Trigonal WMoBi2Cl2 from first principles

This crystal was built from WMoAs2Cl2 (P3m1; itself made from WSe2 by substitution) by replacing As by Bi.

How was it computed?
PBE+D3(BJ): plane-wave DFT (GPAW), gave the structure
G0W0@LDA: many-body GW (ABINIT), at the PBE+D3(BJ) geometry

Computing times, on virtual CPUs of a shared server
Method | k-points | One run
PBE+D3(BJ) (GPAW) | 9×9×2 | 1.9 min on 2 CPUs
LAK (VASP) | 9×9×2 | not given
HSE06 (PySCF) | 5×5×1 | not given
G0W0@LDA (ABINIT) | 4×4×1 | not given
One run is the wall time to compute the 6-atom cell from scratch, at fixed geometry with those k-points, plus any analysis of its bands, orbitals and charges, which differs between methods.

A machine-learned potential finds that this structure, once disturbed, distorts and gains at least 20 meV per atom. The G0W0@LDA k-mesh misses a band edge, which was reached by a step of 0.22 eV along the PBE+D3(BJ) bands. Spin-orbit coupling is left out of the properties listed below, though the crystal holds Bi and W.

Where are the atoms?
data_WMoBi2Cl2
_symmetry_space_group_name_H-M 'P3m1'
_symmetry_Int_Tables_number 156
_cell_length_a 3.348
_cell_length_b 3.348
_cell_length_c 13.713
_cell_angle_alpha 90
_cell_angle_beta 90
_cell_angle_gamma 120
loop_
_atom_site_label
_atom_site_fract_x
_atom_site_fract_y
_atom_site_fract_z
Cl1 0 0 0.8751
Cl2 0.3333 0.6667 0.3749
Bi1 0 0 0.6127
Bi2 0.3333 0.6667 0.1106
Mo1 0.3333 0.6667 0.7647
W1 0 0 0.262

What is known of its stability?
At 0 K, the machine-learned potential PET-OMAD-S+D3(BJ) finds no imaginary vibration in a supercell of 24 atoms.

What does the calculation predict?
Property | Method and value
Band gap (eV) | PBE+D3(BJ) gives 0.33, G0W0@LDA gives 0.63
Formation energy (eV/atom) | PBE+D3(BJ) gives 0.005
Volume per atom (Å³) | PBE+D3(BJ) gives 22.19

In PBE+D3(BJ) the gap is indirect; the valence edge is mainly W d and Bi p; the conduction edge is mainly Mo d and W d. The machine-learned potential PET-OMAD-S+D3(BJ) disagrees on the volume per atom, giving 20.62 Å³.